Relaxed structures: CaTiCo10

In CaTiCo10, every Ti atom was replaced by Mn or Zr. Each began in the structure of CaTiCo10, and the atoms and the lattice relaxed within its symmetry.

CaMnCo10 (P6/mmm), held on the lattice of CaTiCo10, spin-polarized, relaxed in PBE (Quantum ESPRESSO):
{"group": "P6/mmm", "cell": {"a": 4.786, "c": 7.971}, "sites": [["Ca", "1b", 0, 0, 0.5], ["Co", "2c", "1/3", "2/3", 0], ["Co", "2d", "1/3", "2/3", 0.5], ["Co", "6i", 0, 0.5, 0.2465], ["Mn", "1a", 0, 0, 0]]}
